Tetragonal Au4Cu3Zn from first principles

The starting structure is a calculated one from the Alexandria database (agm005987550).

How was it computed?
PBEsol: plane-wave DFT (our DFT code), gave the structure
HSE06: hybrid DFT (our DFT code), relaxed for itself
PET-OMAD-S: machine-learned potential, relaxed for itself
r2SCAN: meta-GGA DFT (our DFT code), relaxed for itself

Computing times, on virtual CPUs of a shared AMD EPYC server
Method | k-points | One run
PBEsol (our DFT code) | 9×9×9 | 58 s on 1 CPU
r2SCAN (our DFT code) | 9×9×9 | 52 s on 1 CPU
HSE06 (our DFT code) | 7×7×7 | 47 s on 8 CPUs
HSEsol (our DFT code) | 7×7×7 | 50 s on 8 CPUs
RPA@r2SCAN (VASP) | n/a | not given
PET-OMAD-S | n/a | under 1 s on 1 CPU
One run is the wall time to compute the 8-atom cell from scratch, at fixed geometry with those k-points, plus any analysis of its bands, orbitals and charges, which differs between methods. The RPA's time for a cell covers about twenty starts of its program, on the primitive cell and several k-meshes, which count as one run.

PBEsol: This metal's shear constants change too much with the k-mesh or smearing to give. HSE06 tends to make a metal's bands too wide and its moments too large, so a GGA is often nearer to measurement. The density of states is a broadened average over interpolated bands, and can be 20% or more from the value at the Fermi level itself. A review of the runs doubts the density of states from HSE06 (our DFT code) and HSEsol (our DFT code), as the k-mesh, or the interpolation on it, may be too coarse.

Where are the atoms?
The crystal is tetragonal (I4/mmm). Its primitive cell in JSON:
{"lattice_angstrom": [[0.0, -4.057, 0.0], [-4.057, 0.0, 0.0], [2.0285, -2.0285, -7.0323]], "species": ["Cu", "Cu", "Cu", "Zn", "Au", "Au", "Au", "Au"], "fractional": [[0.0, 0.0, 0.0], [0.2494, 0.7506, 0.5011], [0.7506, 0.2494, 0.4989], [0.5, 0.5, 0.0], [0.6263, 0.8737, 0.7475], [0.3737, 0.1263, 0.2525], [0.1263, 0.3737, 0.7475], [0.8737, 0.6263, 0.2525]]}

What does the calculation predict?
Property | PBEsol | HSE06 | PET-OMAD-S | r2SCAN
Formation energy (eV/atom) | −0.106 | −0.140 | −0.112 | −0.105
Volume per atom (Å³) | 14.47 | 15.05 | 14.43 | 14.78
Bulk modulus (GPa) | 164 | n/a | 149 | n/a
Density of states at E_F (states/eV per atom) | 0.31 | 0.25 | n/a | 0.29
Highest phonon at Γ (cm⁻¹) | 196 | n/a | 190 | 185

It has no band gap in PBEsol. It has none in HSE06 or HSEsol either.

What is known of its stability?
At 0 K, PET-OMAD-S finds a vibration that is very soft or unstable. The RPA's numerical error is about 5 meV per atom in a crystal with a clear gap and 15 in one without, or at times three times that, so it doesn't resolve smaller differences. In RPA@r2SCAN (VASP), at the PBEsol geometry and so with some strain energy, this crystal's formation energy from the elements is −0.129 eV/atom.